Relaxed structures: CsB2TaO6

In CsB2TaO6, one O atom in 24 (site 1 of 4) was replaced by P or S. All runs used one cell of 40 atoms, in which the atoms and the lattice relaxed.

CsB2TaO6 (Pmn21), relaxed in HSE06:
{"group": "Pmn2_1", "cell": {"a": 7.59, "b": 3.926, "c": 9.835}, "sites": [["B", "4b", 0.1626, 0.495, 0.6757], ["Cs", "2a", 0, 0.986, 0.0009], ["O", "2a", 0, 0.0301, 0.3846], ["O", "2a", 0, 0.4839, 0.7415], ["O", "4b", 0.1754, 0.5274, 0.5395], ["O", "4b", 0.1914, 0.5293, 0.2537], ["Ta", "2a", 0, 0.5572, 0.3869]]}

CsB2TaO6 (Pmn21), relaxed in PBEsol:
{"group": "Pmn2_1", "cell": {"a": 7.607, "b": 3.904, "c": 9.835}, "sites": [["B", "4b", 0.1625, 0.4944, 0.6756], ["Cs", "2a", 0, 0.9842, 0.0038], ["O", "2a", 0, 0.039, 0.3837], ["O", "2a", 0, 0.4825, 0.7426], ["O", "4b", 0.1758, 0.5335, 0.5389], ["O", "4b", 0.1909, 0.5373, 0.2531], ["Ta", "2a", 0, 0.5559, 0.3864]]}

CsB2TaO6 (Pmn21), relaxed in r2SCAN+D3(BJ)-ATM:
{"group": "Pmn2_1", "cell": {"a": 7.599, "b": 3.896, "c": 9.824}, "sites": [["B", "4b", 0.1626, 0.494, 0.6758], ["Cs", "2a", 0, 0.9837, 0.0018], ["O", "2a", 0, 0.039, 0.3842], ["O", "2a", 0, 0.481, 0.7419], ["O", "4b", 0.1758, 0.5341, 0.5394], ["O", "4b", 0.1915, 0.5378, 0.2533], ["Ta", "2a", 0, 0.5564, 0.3869]]}

P substituting for O (site 1 of 4) in CsB2TaO6 (Pmn21), 1 in 24, spin-polarized, relaxed in HSE06:
40
Lattice="0 -8.7697 -0.0004 7.4475 -4.3849 -0.0002 0 4.3944 9.7785" pbc="T T T"
O 5.057 -10.843 0.369
O 2.393 -6.531 0.384
O 5.055 -6.531 0.384
O 2.39 -2.073 0.369
B 2.494 -6.55 1.728
B 4.954 -6.55 1.728
B 2.489 -2.215 1.71
B 4.958 -2.215 1.71
O 3.724 -6.582 2.376
O 3.724 -2.255 2.354
O 6.052 -11.102 2.49
O 1.397 -6.529 2.511
O 6.05 -6.529 2.511
O 1.395 -2.333 2.491
O 7.324 -8.721 3.805
Ta 0.021 -6.954 3.812
Ta 7.427 -6.954 3.812
O 0.123 0.048 3.805
Cs 3.724 -0.095 4.702
Cs 3.724 -4.442 4.818
O 1.348 -6.586 5.287
O 6.099 -6.586 5.287
O 1.321 -2.317 5.274
O 6.126 -2.317 5.274
B 1.224 -6.369 6.613
B 6.223 -6.369 6.613
B 1.209 -2.354 6.62
B 6.238 -2.354 6.62
O 7.445 -6.519 7.268
O 0.003 2.251 7.268
O 2.287 -5.983 7.37
O 5.16 -5.983 7.37
O 2.292 -2.615 7.388
O 5.155 -2.615 7.388
P 3.724 0.1 8.304
Ta 3.724 -6.094 8.682
Ta 3.724 -2.328 8.672
O 3.724 -4.27 9.03
Cs 0.067 0.029 9.737
Cs 7.38 0.029 9.737

P substituting for O (site 1 of 4) in CsB2TaO6 (Pmn21), 1 in 24, spin-polarized, relaxed in PBEsol:
40
Lattice="0 -8.5037 0.0078 7.4482 -4.2518 0.0039 0 4.2519 9.761" pbc="T T T"
O 5.067 -10.654 0.348
O 2.381 -2.15 0.34
O 2.383 -6.2 0.366
O 5.065 -6.2 0.366
B 2.491 -6.266 1.716
B 4.958 -6.266 1.716
B 2.488 -2.219 1.691
B 4.96 -2.219 1.691
O 3.724 -2.233 2.344
O 3.724 -6.283 2.373
O 6.056 -10.784 2.493
O 1.393 -6.333 2.505
O 6.055 -6.333 2.505
O 1.393 -2.28 2.486
O 7.326 -8.515 3.82
Ta 0.017 -6.719 3.819
Ta 7.431 -6.719 3.819
O 0.122 -0.012 3.812
Cs 3.724 -8.569 4.613
Cs 3.724 -4.292 4.859
O 1.352 -6.38 5.294
O 6.096 -6.38 5.294
O 1.334 -2.25 5.281
O 6.115 -2.25 5.281
B 1.22 -6.142 6.622
B 6.228 -6.142 6.622
B 1.211 -2.315 6.63
B 6.237 -2.315 6.63
O 0 -2.06 7.285
O 0 2.192 7.281
O 2.281 -5.714 7.373
O 5.167 -5.714 7.373
O 2.282 -2.648 7.402
O 5.166 -2.648 7.402
P 3.724 0.082 8.115
Ta 3.724 -5.983 8.658
Ta 3.724 -2.313 8.666
O 3.724 -4.168 9.218
Cs 0.013 -4.218 9.738
Cs 7.435 -4.218 9.738

P substituting for O (site 1 of 4) in CsB2TaO6 (Pmn21), 1 in 24, spin-polarized, relaxed in r2SCAN:
40
Lattice="0 -8.561 0.004 7.4403 -4.2805 0.002 0 4.2849 9.7566" pbc="T T T"
O 5.061 -10.71 0.347
O 2.38 -2.149 0.343
O 2.382 -6.249 0.368
O 5.058 -6.249 0.368
B 2.487 -6.311 1.713
B 4.954 -6.311 1.713
B 2.483 -2.242 1.689
B 4.957 -2.242 1.689
O 3.72 -2.277 2.332
O 3.72 -6.337 2.361
O 6.048 -10.864 2.487
O 1.393 -6.362 2.502
O 6.047 -6.362 2.502
O 1.393 -2.303 2.483
O 7.303 -8.558 3.817
Ta 0.021 -6.772 3.819
Ta 7.42 -6.772 3.819
O 0.137 0.003 3.813
Cs 3.72 -8.641 4.578
Cs 3.72 -4.324 4.823
O 1.352 -6.417 5.295
O 6.089 -6.417 5.295
O 1.328 -2.269 5.281
O 6.112 -2.269 5.281
B 1.22 -6.178 6.619
B 6.22 -6.178 6.619
B 1.209 -2.331 6.628
B 6.231 -2.331 6.628
O 0 -2.074 7.276
O 0 2.207 7.274
O 2.273 -5.742 7.369
O 5.167 -5.742 7.369
O 2.277 -2.663 7.397
O 5.163 -2.663 7.397
P 3.72 0.092 8.094
Ta 3.72 -5.993 8.655
Ta 3.72 -2.306 8.656
O 3.72 -4.183 9.195
Cs 0.034 -4.239 9.741
Cs 7.407 -4.239 9.741

P substituting for O (site 1 of 4) in CsB2TaO6 (Pmn21), 1 in 24, spin-polarized, relaxed in r2SCAN+D3(BJ)-ATM:
40
Lattice="0 -8.2498 0.0145 7.4684 -4.1249 0.0073 0 4.1172 9.6996" pbc="T T T"
Cs 0.196 -8.213 0.059
Cs 7.273 -8.213 0.059
O 5.08 -10.488 0.338
O 2.389 -2.238 0.324
O 2.392 -5.854 0.36
O 5.077 -5.854 0.36
B 2.497 -5.927 1.706
B 4.971 -5.927 1.706
B 2.496 -2.335 1.669
B 4.972 -2.335 1.669
O 3.734 -5.899 2.348
O 3.734 -2.454 2.297
O 6.057 -10.529 2.488
O 1.408 -6.081 2.49
O 6.06 -6.081 2.49
O 1.411 -2.279 2.473
O 7.274 -8.281 3.799
Ta 0.023 -6.478 3.818
Ta 7.445 -6.478 3.818
O 0.194 -0.031 3.785
Cs 3.734 -8.325 4.229
Cs 3.734 -4.16 4.9
O 1.343 -6.132 5.295
O 6.125 -6.132 5.295
O 1.325 -2.233 5.285
O 6.143 -2.233 5.285
B 1.216 -5.934 6.626
B 6.252 -5.934 6.626
B 1.209 -2.267 6.632
B 6.26 -2.267 6.632
O 0.001 -1.996 7.274
O 7.468 -1.996 7.274
O 2.257 -5.522 7.402
O 5.211 -5.522 7.402
O 2.257 -2.595 7.431
O 5.211 -2.595 7.431
P 3.734 0.068 7.59
Ta 3.734 -5.872 8.63
Ta 3.734 -2.202 8.636
O 3.734 -4.053 9.258

S substituting for O (site 1 of 4) in CsB2TaO6 (Pmn21), 1 in 24, relaxed in HSE06:
40
Lattice="0 -8.4998 0.0171 7.4759 -4.2499 0.0086 0 4.2296 9.7541" pbc="T T T"
O 5.072 -10.573 0.385
O 2.406 -6.23 0.386
O 5.07 -6.23 0.386
O 2.404 -2.073 0.368
B 2.506 -6.308 1.73
B 4.97 -6.308 1.73
B 2.503 -2.207 1.71
B 4.973 -2.207 1.71
O 3.738 -2.262 2.349
O 3.738 -6.341 2.375
O 6.069 -10.788 2.509
O 1.408 -6.366 2.51
O 6.068 -6.366 2.51
O 1.407 -2.288 2.492
O 7.364 -8.515 3.818
Ta 0.018 -6.733 3.824
Ta 7.458 -6.733 3.824
O 0.112 -0.015 3.801
Cs 3.738 -8.585 4.658
Cs 3.738 -4.31 4.856
O 1.347 -6.393 5.301
O 6.129 -6.393 5.301
O 1.322 -2.273 5.287
O 6.154 -2.273 5.287
B 1.228 -6.193 6.63
B 6.248 -6.193 6.63
B 1.211 -2.307 6.633
B 6.265 -2.307 6.633
O 7.47 -6.341 7.285
O 0.006 2.159 7.268
O 2.289 -5.821 7.394
O 5.187 -5.821 7.394
O 2.286 -2.565 7.412
O 5.19 -2.565 7.412
S 3.738 0.072 8.068
Ta 3.738 -5.952 8.692
Ta 3.738 -2.194 8.653
O 3.738 -4.147 9.056
Cs 0.004 0.024 9.734
Cs 7.472 -8.476 9.751

S substituting for O (site 1 of 4) in CsB2TaO6 (Pmn21), 1 in 24, relaxed in PBEsol:
40
Lattice="0 -8.2332 0.058 7.4848 -4.1166 0.029 0 4.0495 9.7036" pbc="T T T"
O 2.403 -2.119 0.348
O 5.081 -10.352 0.406
O 2.406 -5.847 0.405
O 5.079 -5.847 0.405
B 2.507 -6.017 1.749
B 4.977 -6.017 1.749
B 2.505 -2.258 1.696
B 4.98 -2.258 1.696
O 3.742 -2.334 2.343
O 3.742 -6.049 2.403
O 6.079 -10.544 2.543
O 1.411 -6.205 2.52
O 6.074 -6.205 2.52
O 1.406 -2.31 2.485
O 7.351 -8.348 3.85
Ta 0.019 -6.532 3.849
Ta 7.466 -6.532 3.849
O 0.134 -0.115 3.792
Cs 3.742 -8.325 4.536
Cs 3.742 -4.186 4.932
O 1.354 -6.216 5.325
O 6.131 -6.216 5.325
O 1.327 -2.254 5.294
O 6.158 -2.254 5.294
B 1.211 -2.287 6.646
B 6.273 -2.287 6.646
B 1.228 -5.994 6.657
B 6.257 -5.994 6.657
O 7.479 -6.159 7.322
O 0.006 2.074 7.264
O 2.282 -5.576 7.419
O 5.202 -5.576 7.419
O 2.281 -2.581 7.433
O 5.204 -2.581 7.433
S 3.742 0.059 7.807
Ta 3.742 -2.133 8.645
Ta 3.742 -5.833 8.69
O 3.742 -4.03 9.199
Cs 0.116 -4.108 9.75
Cs 7.369 -4.108 9.75

S substituting for O (site 1 of 4) in CsB2TaO6 (Pmn21), 1 in 24, relaxed in r2SCAN:
40
Lattice="0 -8.2897 0.0347 7.4757 -4.1449 0.0174 0 4.1049 9.7191" pbc="T T T"
Cs 0.12 -8.228 0.034
Cs 7.356 -8.228 0.034
O 2.4 -2.137 0.347
O 5.076 -10.427 0.381
O 2.403 -5.916 0.387
O 5.072 -5.916 0.387
B 2.503 -6.056 1.729
B 4.973 -6.056 1.729
B 2.501 -2.271 1.69
B 4.975 -2.271 1.69
O 3.738 -2.364 2.326
O 3.738 -6.089 2.374
O 6.068 -10.588 2.518
O 1.409 -6.203 2.507
O 6.067 -6.203 2.507
O 1.407 -2.298 2.484
O 7.33 -8.363 3.832
Ta 0.021 -6.56 3.838
Ta 7.455 -6.56 3.838
O 0.146 -0.074 3.798
Cs 3.738 -8.386 4.492
Cs 3.738 -4.207 4.893
O 1.352 -6.234 5.316
O 6.124 -6.234 5.316
O 1.324 -2.249 5.294
O 6.151 -2.249 5.294
B 1.227 -6.017 6.645
B 6.249 -6.017 6.645
B 1.211 -2.287 6.642
B 6.265 -2.287 6.642
O 7.471 -6.186 7.302
O 0.005 2.104 7.267
O 2.277 -5.6 7.408
O 5.199 -5.6 7.408
O 2.276 -2.587 7.426
O 5.2 -2.587 7.426
S 3.738 0.071 7.823
Ta 3.738 -2.13 8.636
Ta 3.738 -5.84 8.681
O 3.738 -4.047 9.19

S substituting for O (site 1 of 4) in CsB2TaO6 (Pmn21), 1 in 24, relaxed in r2SCAN+D3(BJ)-ATM:
40
Lattice="0 -8.1857 0.0369 7.4661 -4.0928 0.0185 0 4.0505 9.6954" pbc="T T T"
Cs 0.16 -8.126 0.05
Cs 7.306 -8.126 0.05
O 2.396 -2.164 0.336
O 5.071 -10.349 0.373
O 2.4 -5.786 0.382
O 5.067 -5.786 0.382
B 2.499 -5.938 1.723
B 4.967 -5.938 1.723
B 2.497 -2.287 1.68
B 4.969 -2.287 1.68
O 3.733 -2.389 2.314
O 3.733 -5.966 2.368
O 6.059 -10.474 2.512
O 1.408 -6.111 2.498
O 6.058 -6.111 2.498
O 1.407 -2.288 2.475
O 7.307 -8.272 3.826
Ta 0.021 -6.461 3.834
Ta 7.445 -6.461 3.834
O 0.16 -0.087 3.789
Cs 3.733 -8.283 4.424
Cs 3.733 -4.154 4.896
O 1.352 -6.15 5.311
O 6.114 -6.15 5.311
O 1.325 -2.226 5.289
O 6.142 -2.226 5.289
B 1.225 -5.933 6.64
B 6.242 -5.933 6.64
B 1.21 -2.267 6.637
B 6.256 -2.267 6.637
O 7.462 -6.109 7.296
O 0.004 2.077 7.259
O 2.27 -5.508 7.402
O 5.196 -5.508 7.402
O 2.27 -2.579 7.423
O 5.197 -2.579 7.423
S 3.733 0.068 7.719
Ta 3.733 -2.103 8.62
Ta 3.733 -5.788 8.662
O 3.733 -4 9.218
